Relaxed structures: Cr2WO6

Films of Cr2WO6 with (100) faces were cut to different thicknesses. Each has the bulk's composition, and bare surfaces. The in-plane lattice was held at the bulk's, and all atoms relaxed.

Cr2WO6 (P42/mnm), spin-polarized, not the ground state, relaxed in HSE06:
{"group": "P4_2/mnm", "cell": {"a": 4.573, "c": 8.875}, "sites": [["Cr", "4e", 0, 0, 0.3344], ["O", "4f", 0.2006, 0.7994, 0.5], ["O", "8j", 0.1947, 0.8053, 0.1596], ["W", "2a", 0, 0, 0]]}

Cr2WO6 (P42/mnm), spin-polarized, not the ground state, relaxed in PBEsol:
{"group": "P4_2/mnm", "cell": {"a": 4.563, "c": 8.798}, "sites": [["Cr", "4e", 0, 0, 0.3328], ["O", "4f", 0.1976, 0.8024, 0.5], ["O", "8j", 0.1984, 0.8016, 0.1614], ["W", "2a", 0, 0, 0]]}

The (100) surface of Cr2WO6 (P42/mnm), 4.6 Å film, spin-polarized, not the ground state, relaxed in HSE06:
18
Lattice="4.5728 0 0 0 8.8762 0 0 0 17.092" pbc="T T F"
O 3.085 0 6.494
O 3.058 3.067 6.465
O 3.058 5.81 6.465
Cr 2.452 1.444 7.405
Cr 2.452 7.432 7.405
W 2.514 4.438 7.492
O 1.363 0 8.217
O 1.297 3.047 8.161
O 1.297 5.829 8.161
O 3.584 1.391 8.931
O 3.65 4.438 8.875
O 3.584 7.485 8.931
W 0.228 0 9.6
Cr 0.165 2.994 9.687
Cr 0.165 5.882 9.687
O 0.772 1.372 10.627
O 0.799 4.438 10.598
O 0.772 7.505 10.627

The (100) surface of Cr2WO6 (P42/mnm), 4.6 Å film, spin-polarized, not the ground state, relaxed in PBEsol:
18
Lattice="4.5628 0 0 0 8.7979 0 0 0 17.092" pbc="T T F"
O 3.045 2.988 6.436
O 3.045 5.81 6.436
O 3.094 0 6.54
Cr 2.466 1.439 7.43
Cr 2.466 7.359 7.43
W 2.507 4.399 7.458
O 1.275 2.996 8.134
O 1.275 5.802 8.134
O 1.359 0 8.229
O 3.64 4.399 8.863
O 3.556 1.403 8.958
O 3.556 7.395 8.958
W 0.226 0 9.634
Cr 0.185 2.96 9.662
Cr 0.185 5.838 9.662
O 0.813 4.399 10.552
O 0.764 1.411 10.656
O 0.764 7.387 10.656

The (100) surface of Cr2WO6 (P42/mnm), 4.6 Å film, spin-polarized, not the ground state, relaxed in r2SCAN:
18
Lattice="4.5782 0 0 0 8.8864 0 0 0 17.092" pbc="T T F"
O 3.117 0 6.511
O 3.068 3.055 6.464
O 3.068 5.832 6.464
Cr 2.455 1.445 7.412
Cr 2.455 7.442 7.412
W 2.515 4.443 7.485
O 1.356 0 8.208
O 1.284 3.045 8.152
O 1.284 5.841 8.152
O 3.573 1.398 8.94
O 3.645 4.443 8.884
O 3.573 7.488 8.94
W 0.226 0 9.607
Cr 0.166 2.998 9.68
Cr 0.166 5.888 9.68
O 0.779 1.388 10.628
O 0.828 4.443 10.581
O 0.779 7.498 10.628

The (100) surface of Cr2WO6 (P42/mnm), 6.8 Å film, spin-polarized, not the ground state, relaxed in HSE06:
27
Lattice="4.5728 0 0 0 8.8762 0 0 0 19.3734" pbc="T T F"
O 2.926 3.057 6.429
O 2.926 5.819 6.429
O 2.899 0 6.463
Cr 2.297 1.434 7.402
Cr 2.297 7.442 7.402
W 2.439 4.438 7.466
O 1.256 3.062 8.201
O 1.256 5.814 8.201
O 1.276 0 8.283
O 3.628 1.423 8.826
O 3.642 4.438 8.815
O 3.628 7.453 8.826
W 0 0 9.687
Cr 0 2.936 9.687
Cr 0 5.941 9.687
O 0.945 1.423 10.547
O 0.945 7.453 10.547
O 0.931 4.438 10.559
O 3.297 0 11.091
O 3.317 3.062 11.173
O 3.317 5.814 11.173
W 2.133 4.438 11.907
Cr 2.276 1.434 11.971
Cr 2.276 7.442 11.971
O 1.674 0 12.91
O 1.647 3.057 12.945
O 1.647 5.819 12.945

The (100) surface of Cr2WO6 (P42/mnm), 6.8 Å film, spin-polarized, not the ground state, relaxed in PBEsol:
27
Lattice="4.5628 0 0 0 8.7979 0 0 0 19.3734" pbc="T T F"
O 2.902 2.995 6.41
O 2.902 5.803 6.41
O 2.885 0 6.498
Cr 2.3 1.43 7.423
Cr 2.3 7.368 7.423
W 2.42 4.399 7.455
O 1.227 3.009 8.187
O 1.227 5.789 8.187
O 1.275 0 8.259
O 3.589 1.445 8.824
O 3.618 4.399 8.823
O 3.589 7.353 8.824
W 0 0 9.687
Cr 0 2.906 9.687
Cr 0 5.892 9.687
O 0.974 1.445 10.549
O 0.974 7.353 10.549
O 0.945 4.399 10.55
O 3.288 0 11.114
O 3.336 3.009 11.187
O 3.336 5.789 11.187
W 2.142 4.399 11.918
Cr 2.263 1.43 11.95
Cr 2.263 7.368 11.95
O 1.677 0 12.875
O 1.66 2.995 12.964
O 1.66 5.803 12.964

The (100) surface of Cr2WO6 (P42/mnm), 6.8 Å film, spin-polarized, not the ground state, relaxed in r2SCAN:
27
Lattice="4.5782 0 0 0 8.8864 0 0 0 19.3734" pbc="T T F"
O 2.939 3.048 6.424
O 2.939 5.838 6.424
O 2.937 0 6.48
Cr 2.309 1.436 7.412
Cr 2.309 7.451 7.412
W 2.443 4.443 7.459
O 1.252 3.058 8.196
O 1.252 5.828 8.196
O 1.288 0 8.277
O 3.624 1.436 8.82
O 3.641 4.443 8.821
O 3.624 7.45 8.82
W 0 0 9.687
Cr 0 2.938 9.687
Cr 0 5.948 9.687
O 0.954 1.436 10.554
O 0.937 4.443 10.552
O 0.954 7.45 10.554
O 3.29 0 11.096
O 3.326 3.058 11.178
O 3.326 5.828 11.178
W 2.135 4.443 11.914
Cr 2.269 1.436 11.961
Cr 2.269 7.451 11.961
O 1.641 0 12.894
O 1.64 3.048 12.95
O 1.64 5.838 12.95

The (100) surface of Cr2WO6 (P42/mnm), 9.1 Å film, spin-polarized, not the ground state, relaxed in HSE06:
36
Lattice="4.5728 0 0 0 8.8762 0 0 0 21.6548" pbc="T T F"
O 2.979 3.056 6.42
O 2.979 5.82 6.42
O 2.939 0 6.45
Cr 2.348 1.431 7.398
Cr 2.348 7.445 7.398
W 2.51 4.438 7.46
O 1.326 3.062 8.202
O 1.326 5.814 8.202
O 1.324 0 8.283
O 3.68 1.428 8.807
O 3.721 4.438 8.797
O 3.68 7.448 8.807
W 0.039 0 9.674
Cr 0.092 2.951 9.674
Cr 0.092 5.925 9.674
O 0.961 1.411 10.545
O 0.961 7.465 10.545
O 0.992 4.438 10.573
O 3.279 0 11.082
O 3.247 3.027 11.11
O 3.247 5.849 11.11
Cr 2.379 1.487 11.981
W 2.325 4.438 11.98
Cr 2.379 7.389 11.981
O 1.394 3.01 12.847
O 1.394 5.866 12.847
O 1.435 0 12.858
O 3.61 4.438 13.372
O 3.612 1.376 13.453
O 3.612 7.5 13.453
W 0.224 0 14.195
Cr 0.062 3.007 14.256
Cr 0.062 5.869 14.256
O 0.692 1.382 15.235
O 0.653 4.438 15.204
O 0.692 7.494 15.235

The (100) surface of Cr2WO6 (P42/mnm), 9.1 Å film, spin-polarized, not the ground state, relaxed in PBEsol:
36
Lattice="4.5628 0 0 0 8.7979 0 0 0 21.6548" pbc="T T F"
O 2.953 2.987 6.398
O 2.953 5.811 6.398
O 2.925 0 6.496
Cr 2.357 1.423 7.441
W 2.498 4.399 7.439
Cr 2.357 7.375 7.441
O 1.315 3.009 8.199
O 1.315 5.789 8.199
O 1.35 0 8.302
O 3.668 1.431 8.787
O 3.712 4.399 8.783
O 3.668 7.367 8.787
W 0.044 0 9.711
Cr 0.091 2.915 9.672
Cr 0.091 5.883 9.672
O 0.975 1.44 10.571
O 0.971 4.399 10.551
O 0.975 7.358 10.571
O 3.253 0 11.103
O 3.257 2.959 11.084
O 3.257 5.839 11.084
W 2.325 4.399 11.943
Cr 2.372 1.484 11.983
Cr 2.372 7.314 11.983
O 1.431 0 12.872
O 1.387 2.968 12.868
O 1.387 5.83 12.868
O 3.632 4.399 13.353
O 3.597 1.39 13.456
O 3.597 7.408 13.456
W 0.216 0 14.216
Cr 0.076 2.976 14.214
Cr 0.076 5.822 14.214
O 0.644 4.399 15.159
O 0.672 1.412 15.257
O 0.672 7.386 15.257

The (100) surface of Cr2WO6 (P42/mnm), 9.1 Å film, spin-polarized, not the ground state, relaxed in r2SCAN:
36
Lattice="4.5782 0 0 0 8.8864 0 0 0 21.6548" pbc="T T F"
O 2.988 3.045 6.412
O 2.988 5.842 6.412
O 2.964 0 6.462
Cr 2.356 1.431 7.409
W 2.51 4.443 7.446
Cr 2.356 7.456 7.409
O 1.318 3.058 8.193
O 1.318 5.828 8.193
O 1.334 0 8.283
O 3.675 1.429 8.798
O 3.714 4.443 8.797
O 3.675 7.458 8.798
W 0.041 0 9.69
Cr 0.088 2.951 9.667
Cr 0.088 5.936 9.667
O 0.968 1.428 10.549
O 0.968 7.458 10.549
O 0.989 4.443 10.559
O 3.278 0 11.096
O 3.257 3.015 11.106
O 3.257 5.871 11.106
Cr 2.377 1.492 11.988
W 2.33 4.443 11.965
Cr 2.377 7.394 11.988
O 1.425 0 12.857
O 1.386 3.014 12.856
O 1.386 5.872 12.856
O 3.624 4.443 13.372
O 3.607 1.385 13.462
O 3.607 7.501 13.462
W 0.221 0 14.209
Cr 0.067 3.012 14.246
Cr 0.067 5.874 14.246
O 0.698 1.398 15.243
O 0.675 4.443 15.193
O 0.698 7.488 15.243
